Triclinic Mg2Cd2ZnHgTe6 from first principles

This crystal was derived from MgCdHgTe3 (Imm2; itself made from HgTe by substitution) by replacing 50% of the Hg by Zn in an ordered pattern, then rearranging the Cd and Hg atoms into a pattern of space group P1.

Structure relaxed by r2SCAN in our DFT code. Also run on that structure: the hybrid PBE0 (VASP).

Computing times, on virtual CPUs of a shared Intel Xeon (Granite Rapids) server
Method | k-points | One run
r2SCAN (our DFT code) | 3×3×2 | 2.9 min on 12 CPUs
r2SCAN (VASP) | 3×3×2 | not given
r2SCAN+D4 (our DFT code) | 3×3×2 | 2.5 min on 4 CPUs
PBE0 (VASP) | 2×2×1 | not given
One run is the wall time to compute the 24-atom cell from scratch, at fixed geometry with those k-points, plus any analysis of its bands, orbitals and charges, which differs between methods.

Spin-orbit coupling is left out of the properties listed below, though the crystal holds Hg and Te.

Triclinic, P1 (No. 1), with a = 9.134 Å, b = 9.145 Å, c = 10.180 Å, α = 103.0°, β = 103.0°, γ = 90.0°
Mg (0.167, 0.167, 0.6695), (0.667, 0.667, 0.6696), (0.668, 0.168, 0.6723), (0.168, 0.668, 0.6723)
Cd (0.332, 0.832, 0.3281), (0.333, 0.333, 0.3333), (0.834, 0.834, 0.3340), (0.499, 0.000, 0.9977)
Hg (0.831, 0.332, 0.3266), (0.000, 0.499, 0.9972)
Te (0.624, 0.878, 0.5049), (0.124, 0.378, 0.5052), (0.129, 0.875, 0.5050), (0.628, 0.375, 0.5053), (0.800, 0.037, 0.1572), (0.302, 0.538, 0.1582), (0.278, 0.041, 0.1580), (0.778, 0.541, 0.1574), (0.460, 0.698, 0.8380), (0.960, 0.196, 0.8375), (0.459, 0.221, 0.8379), (0.959, 0.723, 0.8375)
Zn (0.499, 0.499, 0.9980), (0.000, 0.000, 0.9992)

At 0 K, the machine-learned potential PET-OMAD-S finds no imaginary vibration at the zone centre.

Method | Band gap (eV) | Formation energy (eV/atom) | Volume per atom (Å³) | Harmonic-mean electron mass (m_e)
r2SCAN | 1.37 | −0.660 | 33.60 | 0.123
PBE0 | 2.34 | n/a | n/a | n/a

In r2SCAN the gap is direct in this ordered cell; the valence edge is mainly Te p. LDA in our DFT code disagrees on the formation energy, giving −0.481 eV/atom. The machine-learned potential PET-OMAD-S disagrees on the formation energy, giving −0.483 eV/atom.